Relaxed structures: Cu2FeSnSe4

Biaxial strain was applied to Cu2FeSnSe4 in the (001) plane. Positive strain is tensile. The atoms and the rest of the lattice relaxed, so that the only stress is the imposed one.

Cu2FeSnSe4 (I-42m), spin-polarized, relaxed in PBEsol:
{"group": "I-42m", "cell": {"a": 5.665, "c": 11.078}, "sites": [["Cu", "4d", 0, 0.5, 0.25], ["Fe", "2a", 0, 0, 0], ["Se", "8i", 0.2282, 0.2282, 0.1347], ["Sn", "2b", 0, 0, 0.5]]}

Cu2FeSnSe4 (I-42m), +0.5% biaxial strain in the (001) plane, spin-polarized, relaxed in PBEsol:
{"group": "I-42m", "cell": {"a": 5.693, "c": 11.003}, "sites": [["Cu", "4d", 0, 0.5, 0.25], ["Fe", "2a", 0, 0, 0], ["Se", "8i", 0.2282, 0.2282, 0.1349], ["Sn", "2b", 0, 0, 0.5]]}

Cu2FeSnSe4 (I-42m), +1% biaxial strain in the (001) plane, spin-polarized, relaxed in PBEsol:
{"group": "I-42m", "cell": {"a": 5.721, "c": 10.927}, "sites": [["Cu", "4d", 0, 0.5, 0.25], ["Fe", "2a", 0, 0, 0], ["Se", "8i", 0.2283, 0.2283, 0.1351], ["Sn", "2b", 0, 0, 0.5]]}

Cu2FeSnSe4 (I-42m), +1.5% biaxial strain in the (001) plane, spin-polarized, relaxed in PBEsol:
{"group": "I-42m", "cell": {"a": 5.75, "c": 10.852}, "sites": [["Cu", "4d", 0, 0.5, 0.25], ["Fe", "2a", 0, 0, 0], ["Se", "8i", 0.2282, 0.2282, 0.1352], ["Sn", "2b", 0, 0, 0.5]]}

Cu2FeSnSe4 (I-42m), +1.5% biaxial strain in the (001) plane, other dimensions held, spin-polarized, relaxed in PBEsol:
{"group": "I-42m", "cell": {"a": 5.75, "c": 11.078}, "sites": [["Cu", "4d", 0, 0.5, 0.25], ["Fe", "2a", 0, 0, 0], ["Se", "8i", 0.2282, 0.2282, 0.1348], ["Sn", "2b", 0, 0, 0.5]]}
